Relaxed structures from a DFT study of Sn on Se's site in ZnSe (F-43m)

They can include metastable forms and reference structures, such as a clean host or a free molecule. Learned potentials proposed many of the starting structures, and made any amorphous part.

A periodic cell (Se63SnZn64, charge +1, atomic moments summing to 0.6 μB), relaxed in r2SCAN:
128
Lattice="-11.333 0 11.333 0 11.333 11.333 -11.333 11.333 0" pbc="T T T"
Zn -8.511 8.512 0.022
Zn -2.859 5.681 2.827
Zn -11.318 8.513 2.825
Zn -5.66 8.48 2.856
Zn -8.387 11.347 3.019
Zn -0.299 3.156 3.13
Se -4.234 4.226 4.24
Se -12.73 12.694 4.236
Se -7.07 7.054 4.261
Se -9.89 9.882 4.286
Zn -5.655 5.638 5.668
Zn -14.165 8.51 5.665
Zn -8.477 8.468 5.687
Zn -2.827 8.463 5.663
Zn -11.28 11.3 5.7
Zn -5.616 11.294 5.715
Zn -8.456 14.133 5.722
Zn -14.174 14.158 5.678
Zn -11.325 17.012 5.694
Se -7.084 4.235 7.085
Se -9.926 7.087 7.084
Se -4.245 7.051 7.082
Se -12.757 9.932 7.088
Se -7.071 9.891 7.098
Se -9.904 12.743 7.103
Se -15.591 12.751 7.092
Se -12.737 15.56 7.073
Zn -5.671 2.84 8.506
Zn -14.173 5.683 8.494
Zn -8.49 5.697 8.463
Zn -17.007 8.517 8.506
Zn -11.335 8.518 8.5
Zn -5.663 8.471 8.503
Zn -0.02 8.48 8.494
Zn -14.168 11.341 8.516
Zn -8.482 11.32 8.51
Zn -2.878 11.294 8.451
Zn -11.326 14.161 8.517
Zn -5.671 14.172 8.504
Zn -14.166 16.973 8.493
Zn -8.5 17.009 8.524
Se -9.96 4.303 9.86
Se -12.765 7.109 9.913
Se -7.083 7.068 9.921
Se -15.6 9.94 9.93
Se -9.916 9.918 9.92
Se -4.257 9.893 9.911
Se -12.75 12.751 9.923
Se -7.082 12.75 9.918
Se -15.583 15.567 9.92
Se -9.916 15.582 9.921
Se -12.756 18.39 9.908
Se -18.45 12.739 9.95
Zn -8.402 3.073 11.2
Zn -0.178 11.349 11.199
Zn -11.322 5.728 11.311
Zn -14.174 8.527 11.336
Zn -8.491 8.511 11.325
Zn -2.845 8.473 11.316
Zn -11.33 11.336 11.338
Zn -5.673 11.322 11.318
Zn -2.887 14.141 11.292
Zn -14.161 14.163 11.345
Zn -8.5 14.164 11.336
Zn -16.967 17.02 11.328
Zn -11.332 16.997 11.339
Zn -5.688 17.01 11.335
Zn -17.003 11.33 11.378
Sn -21.103 12.582 12.615
Se -12.757 4.251 12.687
Se -15.585 7.086 12.745
Se -9.914 7.101 12.748
Se -7.084 9.919 12.75
Se -4.265 12.745 12.738
Se -12.768 21.227 12.726
Se -18.418 9.913 12.789
Se -12.749 9.919 12.754
Se -15.577 12.747 12.764
Se -9.916 12.75 12.752
Se -18.38 15.616 12.781
Se -12.749 15.582 12.752
Se -7.085 15.582 12.752
Se -15.583 18.42 12.758
Se -9.916 18.414 12.753
Zn -2.859 11.307 14.115
Zn -8.478 5.721 14.151
Zn -11.336 8.512 14.17
Zn -5.665 8.518 14.167
Zn -14.162 11.328 14.18
Zn -8.503 11.337 14.165
Zn -16.966 14.162 14.19
Zn -11.333 14.166 14.168
Zn -5.68 14.162 14.161
Zn -14.151 17.008 14.168
Zn -8.502 16.997 14.168
Se -12.736 7.053 15.572
Se -15.566 9.889 15.591
Se -9.919 9.92 15.583
Se -12.75 12.751 15.585
Se -7.086 12.752 15.584
Se -21.185 15.579 15.592
Se -15.575 15.605 15.587
Se -9.916 15.582 15.584
Se -18.413 18.439 15.593
Se -12.743 18.44 15.575
Se -15.583 21.267 15.586
Se -18.314 12.767 15.682
Zn -8.501 8.525 17.004
Zn -11.344 11.329 16.996
Zn -5.678 11.34 16.999
Zn -14.164 14.175 16.994
Zn -8.507 14.165 16.995
Zn -16.995 17.015 17.005
Zn -11.334 17.01 16.982
Se -12.754 9.891 18.403
Se -9.928 12.75 18.411
Se -15.581 12.762 18.418
Se -18.414 15.607 18.432
Se -12.758 15.608 18.403
Se -21.242 18.42 18.419
Se -15.588 18.442 18.42
Se -18.427 21.273 18.43
Zn -8.54 11.332 19.833
Zn -11.358 14.168 19.792
Se -12.846 12.775 21.147
Se -15.598 15.608 21.247
Se -18.428 18.445 21.263
Se -21.279 21.247 21.255

A periodic cell (Se63SnZn64, charge +3, atomic moments summing to 0.6 μB), relaxed in r2SCAN:
128
Lattice="-11.333 0 11.333 0 11.333 11.333 -11.333 11.333 0" pbc="T T T"
Zn -8.505 8.476 0.035
Zn -2.954 5.754 2.827
Zn -11.3 8.474 2.832
Zn -5.688 8.526 2.848
Zn -0.543 3.22 3.104
Zn -8.265 11.245 3.076
Se -4.277 4.258 4.232
Se -7.096 7.096 4.239
Se -9.923 9.959 4.239
Se -12.789 12.712 4.25
Zn -2.908 2.835 5.667
Zn -5.682 5.686 5.654
Zn -14.171 8.511 5.658
Zn -8.486 8.524 5.651
Zn -2.827 8.487 5.684
Zn -11.311 11.346 5.708
Zn -0.126 5.735 5.757
Zn -5.531 11.245 5.804
Zn -8.415 14.105 5.808
Se -9.95 7.142 7.031
Se -7.103 4.257 7.058
Se -4.25 7.067 7.084
Se -12.766 9.942 7.064
Se -7.077 9.895 7.111
Se -15.609 12.723 7.061
Se -9.912 12.739 7.118
Se -12.769 15.53 7.08
Zn -5.67 2.836 8.43
Zn -8.505 5.754 8.384
Zn -14.177 5.691 8.491
Zn -2.845 5.655 8.492
Zn -11.345 8.542 8.483
Zn -5.649 8.487 8.509
Zn -14.171 11.348 8.498
Zn -8.483 11.319 8.529
Zn -2.818 11.318 8.517
Zn -11.329 14.162 8.534
Zn -5.66 14.165 8.527
Zn -8.498 16.995 8.539
Zn -11.349 19.779 8.465
Se -10.006 4.368 9.804
Se -12.779 7.133 9.889
Se -7.111 7.072 9.912
Se -15.607 9.942 9.902
Se -9.924 9.917 9.914
Se -4.243 9.904 9.928
Se -18.421 12.712 9.879
Se -12.753 12.742 9.915
Se -7.082 12.75 9.919
Se -15.589 15.53 9.901
Se -9.916 15.577 9.925
Se -12.756 18.389 9.913
Zn -8.241 3.211 10.801
Zn -0.342 10.977 10.994
Zn -5.582 5.73 11.216
Zn -11.354 5.786 11.31
Zn -14.186 8.542 11.322
Zn -8.499 8.535 11.324
Zn -11.332 11.337 11.335
Zn -5.684 11.322 11.318
Zn -14.134 14.162 11.339
Zn -8.503 14.158 11.339
Zn -2.92 14.162 11.321
Zn -11.334 16.983 11.334
Zn -5.696 17.006 11.33
Zn -14.201 19.778 11.323
Zn -16.963 11.346 11.355
Se -12.862 4.369 12.661
Se -15.64 7.143 12.716
Se -9.924 7.111 12.743
Se -12.754 9.918 12.742
Se -7.088 9.917 12.747
Se -18.434 9.962 12.746
Se -9.923 12.747 12.744
Se -4.289 12.757 12.739
Se -7.096 15.588 12.741
Se -9.919 18.403 12.75
Se -15.551 12.739 12.755
Se -18.476 15.454 12.815
Se -12.743 15.577 12.752
Se -15.607 18.376 12.772
Se -12.782 21.211 12.779
Sn -20.635 13.647 13.369
Zn -2.913 11.335 14.127
Zn -8.508 5.773 14.156
Zn -11.343 8.535 14.166
Zn -5.688 8.508 14.156
Zn -14.14 11.319 14.184
Zn -8.514 11.338 14.153
Zn -11.328 14.158 14.164
Zn -5.708 14.174 14.16
Zn -14.129 16.994 14.171
Zn -8.501 16.992 14.167
Zn -16.86 14.105 14.252
Se -21.186 15.452 15.52
Se -12.758 7.072 15.553
Se -15.558 9.894 15.59
Se -9.922 9.917 15.578
Se -7.098 12.744 15.569
Se -12.749 12.75 15.584
Se -15.554 15.607 15.61
Se -9.926 15.588 15.572
Se -18.41 18.406 15.591
Se -12.747 18.44 15.576
Se -15.595 21.24 15.568
Se -18.255 12.743 15.746
Zn -8.514 8.508 16.979
Zn -11.351 11.321 16.983
Zn -5.7 11.319 16.967
Zn -14.141 14.163 17.007
Zn -8.508 14.174 16.959
Zn -16.983 17.009 17.019
Zn -11.337 17.006 16.974
Se -12.743 9.904 18.424
Se -9.93 12.756 18.378
Se -18.392 15.607 18.448
Se -12.76 15.612 18.408
Se -21.231 18.376 18.394
Se -15.586 18.441 18.415
Se -18.433 21.239 18.404
Se -15.529 12.767 18.472
Zn -11.347 14.163 19.747
Zn -8.542 11.334 19.753
Zn -17.011 19.843 19.829
Se -15.592 15.613 21.242
Se -21.225 21.21 21.217
Se -12.741 12.802 21.259
Se -18.427 18.441 21.254

A periodic cell (Se26SnZn27, charge +3, atomic moments summing to 0.5 μB), relaxed in r2SCAN:
54
Lattice="-8.4998 0 8.4998 0 8.4998 8.4998 -8.4998 8.4998 0" pbc="T T T"
Zn -5.649 5.613 0.053
Zn -2.782 5.636 2.874
Zn -0.35 3.136 3.179
Se -7.143 7.246 4.096
Se -4.279 4.255 4.265
Se -10.004 9.874 4.29
Zn -5.718 5.861 5.466
Zn -2.837 2.886 5.668
Zn -8.492 8.541 5.701
Zn -2.788 8.469 5.711
Zn -8.495 14.157 5.712
Zn -5.65 11.309 5.755
Se -7.21 4.455 6.856
Se -9.936 7.103 7.052
Se -4.29 7.065 7.071
Se -7.087 9.906 7.107
Se -9.921 12.71 7.131
Se -12.859 9.886 7.22
Zn -5.166 3.681 7.659
Zn -0.347 8.2 8.222
Zn -2.827 5.697 8.434
Zn -8.513 5.763 8.506
Zn -5.681 8.504 8.511
Zn -8.473 11.31 8.542
Zn -2.877 11.333 8.524
Zn -11.235 8.466 8.566
Sn -14.63 10.282 9.526
Se -9.895 4.245 9.876
Se -12.674 7.016 9.916
Se -7.085 7.081 9.923
Se -9.886 9.898 9.95
Se -4.28 9.922 9.91
Se -12.879 12.589 9.945
Se -7.086 12.739 9.937
Se -10.003 15.549 9.959
Zn -2.956 8.508 11.332
Zn -5.677 11.331 11.333
Zn -8.492 14.152 11.308
Zn -5.744 5.694 11.357
Zn -8.494 8.471 11.361
Zn -11.243 11.282 11.386
Zn -13.875 8.413 11.461
Se -7.09 9.91 12.742
Se -9.936 12.794 12.736
Se -9.889 7.05 12.791
Se -12.67 9.941 12.848
Se -15.56 12.713 12.806
Se -12.794 15.562 12.769
Zn -5.742 8.488 14.132
Zn -8.527 11.315 14.073
Zn -11.363 14.175 14.176
Se -9.91 9.969 15.591
Se -12.741 12.756 15.604
Se -15.554 15.564 15.649

A periodic cell (Se26SnZn27, charge +4), relaxed in HSE06:
54
Lattice="-8.4998 0 8.4998 0 8.4998 8.4998 -8.4998 8.4998 0" pbc="T T T"
Zn -2.915 5.756 2.99
Zn -5.332 8.182 3.173
Zn -0.354 3.193 3.358
Se -4.222 4.176 4.282
Se -7.101 7.039 4.29
Se -9.921 9.825 4.285
Zn -5.51 5.755 5.592
Zn -2.891 8.341 5.614
Zn -11.332 5.672 5.671
Zn -8.451 8.506 5.743
Zn -11.29 11.283 5.715
Zn -8.44 14.102 5.728
Zn -5.663 11.277 5.756
Se -7.117 4.22 7.114
Se -9.935 7.09 7.069
Se -12.721 9.826 7.082
Se -7.068 9.893 7.13
Se -9.892 12.709 7.115
Se -4.209 7.038 7.178
Zn -0.366 7.97 8.141
Zn -5.15 3.187 8.159
Zn -8.494 5.85 8.509
Zn -5.669 8.498 8.52
Zn -8.482 11.309 8.524
Zn -3.015 11.334 8.521
Zn -11.262 8.507 8.551
Zn -11.277 14.103 8.567
Zn -5.677 14.09 8.555
Sn -8.058 2.406 8.948
Se -9.893 4.22 9.886
Se -12.718 7.04 9.899
Se -7.06 7.092 9.946
Se -9.878 9.894 9.936
Se -4.27 9.892 9.94
Se -7.069 12.7 9.936
Se -12.71 12.74 10.026
Se -9.919 15.542 10.015
Zn -5.662 5.725 11.345
Zn -8.488 8.499 11.335
Zn -2.895 8.502 11.336
Zn -11.249 11.278 11.345
Zn -5.67 11.321 11.338
Zn -8.446 14.09 11.332
Se -7.07 9.892 12.735
Se -9.829 7.038 12.795
Se -12.687 9.928 12.818
Se -15.481 12.74 12.794
Se -9.929 12.765 12.752
Se -12.738 15.571 12.769
Zn -8.484 11.335 13.995
Zn -5.671 8.503 14.109
Se -9.877 9.959 15.629
Se -12.754 12.766 15.573
Se -15.494 15.543 15.582

A periodic cell (Se26SnZn27, charge +3, net moment 1 μB), relaxed in HSE06:
54
Lattice="-8.4998 0 8.4998 0 8.4998 8.4998 -8.4998 8.4998 0" pbc="T T T"
Zn -5.679 5.649 0.029
Sn -7.945 9.281 2.063
Zn -5.5 8.302 3.093
Zn -0.389 3.469 3.177
Se -9.742 9.851 4.137
Se -4.206 4.232 4.212
Se -7.064 6.948 4.361
Zn -2.834 2.938 5.711
Zn -5.583 5.564 5.746
Zn -11.321 5.674 5.669
Zn -5.654 11.321 5.724
Zn -8.412 8.442 5.777
Se -12.665 9.879 7.032
Se -7.109 4.2 7.114
Se -9.92 7.081 7.083
Se -4.207 7.072 7.089
Se -7.047 9.907 7.104
Se -9.821 12.747 7.074
Zn -0.346 8.303 8.035
Zn -5.303 3.125 8.205
Zn -11.297 14.137 8.439
Zn -8.457 5.734 8.49
Zn -11.27 8.514 8.531
Zn -5.644 8.483 8.496
Zn -8.465 11.303 8.52
Zn -2.917 11.343 8.483
Se -10 4.341 9.816
Se -12.794 7.137 9.885
Se -7.067 7.1 9.91
Se -9.885 9.91 9.923
Se -4.246 9.91 9.901
Se -7.05 12.714 9.914
Se -12.672 12.778 9.954
Se -9.799 15.593 9.983
Zn -5.642 5.744 11.294
Zn -11.378 5.757 11.307
Zn -8.486 8.501 11.329
Zn -2.911 8.497 11.299
Zn -11.274 11.303 11.329
Zn -5.651 11.312 11.33
Zn -8.428 14.03 11.386
Se -9.906 7.082 12.734
Se -7.074 9.914 12.728
Se -12.762 9.961 12.745
Se -9.927 12.74 12.763
Se -15.492 12.802 12.777
Se -12.722 15.587 12.755
Zn -11.37 8.486 14.093
Zn -5.661 8.536 14.101
Zn -8.472 11.326 14.107
Zn -8.457 5.734 14.162
Se -10.032 10.005 15.469
Se -12.769 12.792 15.576
Se -15.528 15.618 15.586

A periodic cell (Se26SnZn27, charge +2), relaxed in HSE06:
54
Lattice="-8.4998 0 8.4998 0 8.4998 8.4998 -8.4998 8.4998 0" pbc="T T T"
Zn -5.692 5.682 0.038
Zn -8.469 5.661 2.82
Zn -2.865 5.669 2.843
Zn -5.449 8.486 3.11
Zn -0.343 3.244 3.177
Se -9.857 9.839 4.207
Se -4.236 4.204 4.253
Se -7.06 7.051 4.28
Zn -5.649 5.626 5.668
Zn -11.334 5.679 5.669
Zn -2.841 8.394 5.665
Zn -8.442 8.47 5.724
Zn -11.31 11.307 5.655
Zn -8.504 14.167 5.702
Zn -5.643 11.321 5.75
Se -7.146 4.23 7.072
Se -4.254 7.027 7.105
Se -9.921 7.085 7.089
Se -12.74 9.849 7.084
Se -7.069 9.903 7.108
Se -9.906 12.705 7.084
Zn -5.329 3.179 8.156
Zn -8.487 5.72 8.508
Zn -5.657 8.487 8.501
Zn -8.483 11.322 8.518
Zn -2.911 11.328 8.481
Zn -11.31 14.138 8.495
Zn -11.29 8.485 8.554
Se -9.948 4.258 9.855
Se -12.768 7.106 9.949
Se -7.081 7.088 9.92
Se -9.897 9.907 9.93
Se -4.26 9.905 9.911
Se -7.078 12.738 9.922
Se -9.894 15.585 9.898
Sn -15.704 9.525 10.031
Se -12.733 12.729 9.977
Zn -5.672 5.72 11.323
Zn -8.503 8.49 11.339
Zn -2.872 8.479 11.282
Zn -5.672 11.324 11.325
Zn -11.265 11.313 11.358
Se -9.902 7.036 12.744
Se -7.089 9.908 12.733
Se -9.907 12.798 12.734
Se -12.744 15.585 12.749
Se -15.515 12.753 12.785
Se -12.643 9.971 12.87
Zn -5.706 8.49 14.119
Zn -8.52 11.324 14.088
Se -10.049 9.989 15.454
Se -12.771 12.811 15.607
Se -15.597 15.607 15.601
Zn -8.762 8.512 16.727

A periodic cell (Se26SnZn27, charge +1, net moment 1 μB), relaxed in HSE06:
54
Lattice="-8.4998 0 8.4998 0 8.4998 8.4998 -8.4998 8.4998 0" pbc="T T T"
Zn -5.678 5.681 0.022
Zn -8.484 5.669 2.826
Zn -2.865 5.664 2.86
Zn -5.495 8.481 3.002
Se -9.862 9.889 4.208
Se -4.252 4.205 4.268
Se -7.07 7.056 4.27
Zn -5.667 5.644 5.664
Zn -11.336 5.669 5.673
Zn -2.844 8.411 5.676
Zn -8.46 8.49 5.686
Zn -11.315 11.309 5.655
Zn -5.642 11.323 5.713
Zn -8.523 14.162 5.701
Se -7.154 4.24 7.072
Se -4.266 7.024 7.11
Se -9.921 7.097 7.071
Se -12.753 9.852 7.096
Se -7.073 9.909 7.098
Se -9.926 12.706 7.096
Zn -5.384 3.149 8.205
Zn -8.517 5.719 8.512
Zn -5.661 8.495 8.501
Zn -8.485 11.324 8.515
Zn -2.874 11.328 8.483
Zn -11.317 14.15 8.51
Zn -11.302 8.472 8.555
Se -9.975 4.295 9.873
Se -12.738 7.065 9.938
Se -7.08 7.082 9.922
Se -9.901 9.905 9.93
Se -4.256 9.911 9.914
Se -7.08 12.742 9.92
Se -9.904 15.579 9.905
Se -12.74 12.731 9.986
Sn -15.733 9.715 10.081
Zn -8.507 8.483 11.346
Zn -2.84 8.498 11.297
Zn -5.675 11.328 11.324
Zn -5.673 5.717 11.355
Zn -11.287 11.295 11.377
Zn -8.641 3.131 11.476
Se -7.089 9.906 12.739
Se -9.912 12.776 12.744
Se -9.912 7.041 12.752
Se -15.533 12.789 12.813
Se -12.725 15.599 12.753
Se -12.662 9.932 12.856
Zn -5.708 8.476 14.133
Zn -8.538 11.303 14.116
Se -10.022 9.942 15.489
Se -12.759 12.78 15.599
Se -15.589 15.565 15.572
Zn -8.647 8.502 16.796

A periodic cell (Se26SnZn27, net moment 2 μB), relaxed in HSE06:
54
Lattice="-8.4998 0 8.4998 0 8.4998 8.4998 -8.4998 8.4998 0" pbc="T T T"
Zn -5.668 2.839 2.829
Zn -8.483 5.696 2.824
Zn -2.838 5.664 2.832
Zn -0.129 2.948 2.949
Se -4.242 4.233 4.253
Se -7.062 7.066 4.271
Se -9.932 9.873 4.271
Zn -11.332 5.668 5.664
Zn -5.661 5.663 5.659
Zn -2.829 8.449 5.666
Zn -8.473 8.481 5.678
Zn -11.328 11.335 5.667
Zn -5.649 11.332 5.686
Zn -8.493 14.163 5.675
Se -7.106 4.265 7.05
Se -9.915 7.076 7.085
Se -4.25 7.055 7.093
Se -12.726 9.874 7.063
Se -7.077 9.911 7.089
Se -9.912 12.734 7.085
Zn -5.559 2.946 8.358
Zn -14.171 5.697 8.515
Zn -8.495 5.679 8.501
Zn -11.323 8.482 8.525
Zn -5.659 8.499 8.495
Zn -8.491 11.335 8.505
Zn -2.855 11.338 8.486
Zn -11.32 14.164 8.505
Se -9.94 4.262 9.894
Se -12.733 7.072 9.94
Se -7.08 7.081 9.916
Sn -15.566 9.851 9.929
Se -9.909 9.912 9.918
Se -4.252 9.913 9.915
Se -12.73 12.748 9.929
Se -7.079 12.751 9.917
Se -9.915 15.581 9.897
Zn -5.669 5.672 11.325
Zn -8.502 8.499 11.336
Zn -2.841 8.485 11.309
Zn -11.314 11.331 11.345
Zn -14.05 8.524 11.463
Se -9.903 7.054 12.744
Se -7.081 9.912 12.743
Se -9.906 12.774 12.732
Se -12.749 15.574 12.743
Se -12.664 9.939 12.834
Se -15.562 12.753 12.77
Zn -8.512 11.339 14.136
Zn -5.684 8.485 14.151
Se -9.996 9.952 15.498
Se -12.761 12.774 15.593
Se -15.594 15.576 15.573
Zn -8.618 8.541 16.862

A periodic cell (Se26SnZn27, charge -2), relaxed in HSE06:
54
Lattice="-8.4998 0 8.4998 0 8.4998 8.4998 -8.4998 8.4998 0" pbc="T T T"
Zn -8.477 8.501 0.025
Zn -5.662 2.847 2.835
Zn -8.511 5.689 2.847
Zn -11.314 8.492 2.842
Zn -8.516 11.333 2.854
Se -4.248 4.262 4.25
Se -7.086 7.055 4.275
Se -9.961 9.906 4.298
Zn -8.505 8.491 5.647
Zn -8.495 2.835 5.709
Zn -2.831 2.844 5.663
Zn -5.686 5.688 5.659
Zn -14.156 8.492 5.684
Se -7.058 4.283 7.046
Se -12.696 9.907 7.033
Se -9.904 7.062 7.092
Se -4.242 7.089 7.072
Se -7.085 9.914 7.078
Se -9.914 12.761 7.081
Zn -11.29 2.835 8.5
Zn -8.491 5.626 8.504
Zn -14.15 5.691 8.484
Zn -2.829 5.689 8.511
Zn -11.348 8.491 8.489
Zn -5.659 8.502 8.492
Zn -14.137 11.333 8.482
Zn -8.502 11.345 8.495
Se -9.952 4.285 9.935
Se -12.717 7.053 9.909
Se -7.079 7.077 9.916
Se -9.918 9.913 9.912
Se -4.243 9.913 9.921
Sn -15.584 9.965 9.911
Se -12.703 12.79 9.902
Se -7.081 12.756 9.915
Se -9.945 15.549 9.924
Zn -11.335 5.688 11.314
Zn -14.193 8.506 11.299
Zn -8.503 8.502 11.337
Zn -11.368 11.337 11.334
Zn -14.167 14.131 11.329
Se -12.752 15.563 12.745
Se -9.922 7.091 12.756
Se -12.733 9.901 12.761
Se -7.075 9.913 12.754
Se -9.911 12.725 12.754
Se -15.595 12.787 12.79
Zn -14.162 11.336 14.126
Zn -8.482 5.688 14.168
Zn -11.334 8.555 14.162
Zn -11.329 14.156 14.167
Se -9.93 9.898 15.566
Se -12.745 12.725 15.584
Se -15.575 15.552 15.553

A periodic cell (Se26SnZn27, charge -1, net moment 1 μB), relaxed in HSE06:
54
Lattice="-8.4998 0 8.4998 0 8.4998 8.4998 -8.4998 8.4998 0" pbc="T T T"
Zn -8.507 5.673 2.839
Zn -2.829 5.656 2.829
Zn -11.291 8.509 2.821
Zn -5.648 8.447 2.865
Se -9.879 9.948 4.22
Se -4.244 4.229 4.253
Se -7.081 7.027 4.287
Zn -8.49 8.506 5.633
Zn -11.329 5.666 5.667
Zn -5.666 5.656 5.669
Zn -14.172 8.505 5.697
Zn -11.331 11.301 5.664
Zn -8.502 14.158 5.665
Se -7.123 4.291 7.051
Se -9.933 7.12 7.067
Se -4.248 7.067 7.082
Se -12.777 9.945 7.114
Se -7.075 9.911 7.073
Se -9.918 12.726 7.08
Zn -5.695 3 8.52
Zn -14.153 5.671 8.493
Zn -8.518 5.704 8.481
Zn -0.013 8.445 8.46
Zn -11.366 8.505 8.512
Zn -5.658 8.501 8.493
Zn -8.494 11.329 8.502
Zn -11.333 14.158 8.499
Se -9.939 4.288 9.881
Se -12.716 7.032 9.923
Se -7.076 7.08 9.92
Sn -15.586 9.85 9.913
Se -9.923 9.911 9.922
Se -4.236 9.909 9.915
Se -7.08 12.746 9.917
Se -9.944 15.532 9.91
Se -12.715 12.789 9.955
Zn -8.455 3.004 11.311
Zn -8.503 8.5 11.339
Zn -5.666 11.331 11.329
Zn -11.353 11.316 11.358
Zn -14.137 14.205 11.357
Se -9.915 7.067 12.749
Se -12.724 9.88 12.776
Se -7.081 9.91 12.758
Se -9.916 12.733 12.753
Se -15.535 12.797 12.791
Se -12.719 15.624 12.768
Zn -14.136 11.318 14.15
Zn -11.33 8.507 14.167
Zn -8.52 11.315 14.184
Se -15.576 15.523 15.544
Se -9.934 9.883 15.56
Se -12.736 12.734 15.584
Zn -11.304 11.315 16.98

A periodic cell (Se26SnZn27), relaxed in HSE06:
54
Lattice="-8.4998 0 8.4998 0 8.4998 8.4998 -8.4998 8.4998 0" pbc="T T T"
Zn -2.783 0.019 2.793
Zn -2.837 5.64 2.842
Zn -5.608 8.398 2.933
Se -9.779 9.974 4.118
Se -4.236 4.189 4.254
Se -7.089 7.004 4.294
Zn -8.468 8.517 5.629
Zn -5.693 0.022 5.708
Zn -5.642 5.64 5.655
Zn -11.329 5.683 5.666
Zn -2.829 8.458 5.664
Zn -11.335 11.272 5.666
Zn -8.519 14.137 5.668
Se -7.173 4.325 7.023
Se -4.25 7.04 7.083
Se -9.958 7.173 7.054
Se -7.068 9.907 7.077
Se -9.923 12.686 7.071
Se -12.887 9.983 7.22
Zn -0.057 8.395 8.402
Zn -8.538 5.769 8.459
Zn -11.384 8.524 8.535
Zn -5.652 8.491 8.487
Zn -8.492 11.311 8.507
Zn -11.323 14.141 8.478
Zn -5.659 14.149 8.501
Zn -5.76 3.186 8.567
Se -9.948 4.305 9.834
Se -12.72 7.019 9.925
Se -7.078 7.092 9.916
Sn -15.57 9.732 9.902
Se -9.922 9.908 9.929
Se -4.239 9.908 9.903
Se -7.081 12.725 9.914
Se -9.944 15.515 9.907
Se -12.703 12.815 9.996
Zn -8.426 3.178 11.295
Zn -8.508 8.492 11.342
Zn -5.673 11.313 11.323
Zn -8.503 14.148 11.329
Zn -5.617 5.773 11.371
Zn -11.337 11.3 11.37
Se -9.911 7.039 12.743
Se -12.706 9.87 12.794
Se -7.092 9.907 12.755
Se -9.929 12.745 12.755
Se -15.478 12.817 12.806
Se -12.702 15.674 12.786
Zn -14.113 11.299 14.177
Zn -8.542 11.302 14.158
Se -9.949 9.869 15.536
Se -15.572 15.5 15.535
Se -12.727 12.746 15.58
Zn -11.323 11.295 16.957

A periodic cell (Se26SnZn27, charge +4), relaxed in DD-RSH-CAM:
54
Lattice="-8.4998 0 8.4998 0 8.4998 8.4998 -8.4998 8.4998 0" pbc="T T T"
Zn -2.911 5.75 2.984
Zn -5.36 8.21 3.144
Zn -0.354 3.194 3.363
Se -4.215 4.172 4.289
Se -7.1 7.044 4.29
Se -9.916 9.82 4.278
Zn -5.517 5.749 5.597
Zn -2.888 8.347 5.617
Zn -11.336 5.673 5.669
Zn -8.451 8.503 5.74
Zn -11.286 11.266 5.719
Zn -8.422 14.101 5.729
Zn -5.659 11.275 5.753
Se -7.125 4.217 7.119
Se -9.938 7.091 7.066
Se -12.729 9.82 7.087
Se -7.068 9.894 7.126
Se -9.895 12.717 7.11
Se -4.203 7.033 7.18
Zn -0.367 7.965 8.141
Zn -5.144 3.189 8.158
Zn -8.496 5.855 8.507
Zn -11.265 8.504 8.55
Zn -5.667 8.495 8.516
Zn -8.486 11.309 8.52
Zn -3.02 11.335 8.518
Zn -11.275 14.101 8.585
Zn -5.671 14.092 8.557
Sn -8.052 2.398 8.955
Se -9.889 4.218 9.878
Se -12.718 7.046 9.901
Se -7.059 7.093 9.947
Se -9.882 9.894 9.936
Se -4.271 9.891 9.941
Se -7.073 12.704 9.932
Se -12.715 12.736 10.033
Se -9.91 15.548 10.021
Zn -5.662 5.724 11.346
Zn -8.492 8.496 11.337
Zn -2.894 8.499 11.336
Zn -11.252 11.275 11.349
Zn -5.668 11.325 11.338
Zn -8.444 14.091 11.337
Se -7.067 9.892 12.734
Se -9.828 7.032 12.8
Se -12.69 9.926 12.815
Se -15.474 12.734 12.79
Se -9.934 12.769 12.752
Se -12.74 15.575 12.766
Zn -8.487 11.336 13.989
Zn -5.672 8.499 14.11
Se -9.875 9.968 15.632
Se -12.754 12.769 15.569
Se -15.488 15.548 15.593

A periodic cell (Se26SnZn27, charge +3, net moment 1 μB), relaxed in DD-RSH-CAM:
54
Lattice="-8.4998 0 8.4998 0 8.4998 8.4998 -8.4998 8.4998 0" pbc="T T T"
Sn -7.963 9.283 2.067
Zn -5.495 8.302 3.095
Zn -0.402 3.49 3.184
Se -9.738 9.853 4.136
Se -4.199 4.231 4.209
Se -7.064 6.947 4.361
Zn -2.826 2.924 5.706
Zn -5.583 5.556 5.75
Zn -11.322 5.671 5.671
Zn -5.653 11.321 5.726
Zn -8.412 8.44 5.779
Se -12.665 9.875 7.033
Se -7.11 4.192 7.122
Se -9.922 7.082 7.082
Se -4.202 7.071 7.09
Se -7.046 9.907 7.104
Se -9.817 12.749 7.07
Zn -0.357 8.309 8.013
Zn -5.321 3.098 8.23
Zn -11.287 14.138 8.448
Zn -8.455 5.733 8.486
Zn -11.269 8.512 8.531
Zn -5.643 8.48 8.495
Zn -8.466 11.302 8.519
Zn -2.92 11.344 8.482
Zn -5.68 14.147 8.53
Se -10.004 4.346 9.806
Se -12.801 7.146 9.878
Se -7.068 7.1 9.91
Se -9.885 9.911 9.924
Se -4.246 9.908 9.901
Se -7.05 12.712 9.913
Se -12.67 12.778 9.957
Se -9.783 15.607 9.987
Zn -5.64 5.741 11.293
Zn -11.383 5.761 11.296
Zn -8.487 8.498 11.33
Zn -2.915 8.495 11.304
Zn -11.272 11.303 11.33
Zn -5.649 11.31 11.331
Zn -8.425 14.025 11.388
Se -9.903 7.074 12.735
Se -7.075 9.914 12.728
Se -12.765 9.969 12.742
Se -9.929 12.743 12.763
Se -15.484 12.798 12.774
Se -12.722 15.586 12.757
Zn -11.374 8.487 14.085
Zn -5.66 8.535 14.102
Zn -8.471 11.329 14.105
Zn -8.44 5.734 14.165
Se -10.043 10.018 15.456
Se -12.772 12.796 15.577
Se -15.521 15.627 15.594
